Relaxed structures from a DFT study of Se on Si's site in MoSi2 (P6222)

They can include metastable forms and reference structures, such as a clean host or a free molecule. Learned potentials proposed many of the starting structures, and made any amorphous part.

A periodic cell (Mo24SeSi47, charge -4), relaxed in DD-RSH-CAM:
72
Lattice="0 -7.9397 -6.5772 0 -7.9397 6.5772 -9.1679 0 -6.5772" pbc="T T T"
Si -8.007 -8.579 -10.937
Mo -8.039 -5.992 -10.581
Mo -7.997 -9.93 -8.78
Si -5.713 -8.576 -8.776
Si -8.074 -7.367 -8.655
Mo -5.689 -5.942 -8.683
Si -7.997 -4.585 -8.66
Si -6.809 -13.209 -6.628
Mo -4.606 -11.912 -6.576
Si -6.888 -10.621 -6.577
Si -4.573 -9.243 -6.59
Mo -2.337 -7.986 -6.559
Si -4.546 -6.661 -6.573
Si -6.869 -5.275 -6.552
Si -6.856 -2.659 -6.597
Mo -6.881 -7.971 -6.549
Mo -4.577 -3.953 -6.546
Se -8.884 -14.368 -6.333
Si -5.833 -15.2 -4.423
Si -5.801 -12.612 -4.365
Si -8.066 -11.333 -4.379
Si -3.456 -11.272 -4.391
Mo -1.149 -9.951 -4.375
Mo -5.741 -9.936 -4.396
Si -8.049 -8.63 -4.386
Si -3.457 -8.604 -4.395
Si -5.707 -7.303 -4.4
Mo -8.014 -5.966 -4.42
Mo -3.413 -5.955 -4.405
Si -5.744 -4.604 -4.389
Si -1.096 -4.649 -4.381
Si -8.007 -3.305 -4.386
Si -3.386 -3.334 -4.382
Mo -5.743 -1.974 -4.385
Si -1.132 -7.297 -4.295
Mo -1.201 -13.883 -2.311
Si -8.078 -7.311 -2.252
Mo -5.696 -5.952 -2.252
Si -3.451 -15.217 -2.2
Si -3.453 -12.582 -2.195
Si -5.759 -11.265 -2.201
Si -1.218 -11.264 -2.231
Mo -8.063 -9.967 -2.224
Mo -3.462 -9.931 -2.216
Si -5.699 -8.624 -2.242
Si -1.14 -8.626 -2.175
Si -3.451 -7.287 -2.189
Si -8.001 -4.642 -2.249
Si -3.431 -4.64 -2.195
Si -5.749 -3.313 -2.2
Si -1.178 -3.331 -2.186
Mo -3.456 -2 -2.207
Mo -1.226 -5.985 -2.089
Mo -0.052 -11.855 -0.176
Mo -6.804 -8.006 -0.184
Si -2.274 -13.208 -0.029
Si -2.296 -10.6 -0.015
Si -4.602 -9.266 -0.017
Si -0.023 -9.277 -0.004
Mo -2.305 -7.983 0.032
Si -4.605 -6.68 -0.011
Si -0.021 -6.664 0.035
Si -2.339 -5.26 0.014
Mo -0.018 -3.956 0.037
Si -2.299 -2.659 -0.004
Si -0.012 -1.328 0.007
Mo -1.156 -9.942 2.203
Si -3.507 -8.588 2.198
Si -1.144 -7.332 2.195
Mo -3.495 -5.952 2.152
Si -1.206 -4.627 2.183
Si -1.111 -8.573 4.435
